Trigonal Y2Pt4MgGa from first principles

This crystal was derived from Y2Pt4InGa (P-3m1) by replacing In by Mg.

Structure relaxed by r2SCAN in the program VASP. Also run on that structure: the hybrid M06-SX (VASP). Relaxed separately: PBEsol (VASP) and the machine-learned potential PET-OMat-S.

Computing times, on virtual CPUs of a shared Intel Xeon server
Method | k-points | One run
r2SCAN (VASP) | 10×10×4 | not given
r2SCAN (GPAW) | 10×10×4 | 2.1 min on 8 CPUs
PBEsol (VASP) | 10×10×4 | not given
OFR2 (VASP) | 10×10×4 | not given
HSE06 (VASP) | 8×8×4 | not given
M06-SX (VASP) | 8×8×4 | not given
PET-OMat-S | n/a | under 1 s on 1 CPU
One run is the wall time to compute the 8-atom cell from scratch, at fixed geometry with those k-points, plus any analysis of its bands, orbitals and charges, which differs between methods. HSE06 (VASP) takes its exact exchange from every second k-point along each axis. M06-SX (VASP) takes its exact exchange from every second k-point along each axis.

M06-SX tends to make a metal's bands too wide and its moments too large, so a GGA is often nearer to measurement. M06-SX is a screened hybrid meta-GGA of the Minnesota family, meant for both molecules and solids. The density of states is a broadened average over interpolated bands, and can be 20% or more from the value at the Fermi level itself.

data_Y2Pt4MgGa
_symmetry_space_group_name_H-M 'P-3m1'
_symmetry_Int_Tables_number 164
_cell_length_a 4.39
_cell_length_b 4.39
_cell_length_c 9.104
_cell_angle_alpha 90
_cell_angle_beta 90
_cell_angle_gamma 120
loop_
_atom_site_label
_atom_site_fract_x
_atom_site_fract_y
_atom_site_fract_z
Ga1 0 0 0.5
Y1 0.3333 0.6667 0.2514
Mg1 0 0 0
Pt1 0.6667 0.3333 0.4177
Pt2 0.6667 0.3333 0.0906

At 0 K, PET-OMat-S finds no imaginary vibration in a supercell of 32 atoms.

Property | Method and value
Formation energy (eV/atom) | r2SCAN gives −1.139, PBEsol gives −1.028, PET-OMat-S gives −1.041
Volume per atom (Å³) | r2SCAN gives 19.00, PBEsol gives 18.58, PET-OMat-S gives 19.36
Bulk modulus (GPa) | PET-OMat-S gives 115
Density of states at E_F (states/eV per atom) | r2SCAN gives 0.41, PBEsol gives 0.43, M06-SX gives 0.32

It has no band gap in r2SCAN. It has none in HSE06 or M06-SX either.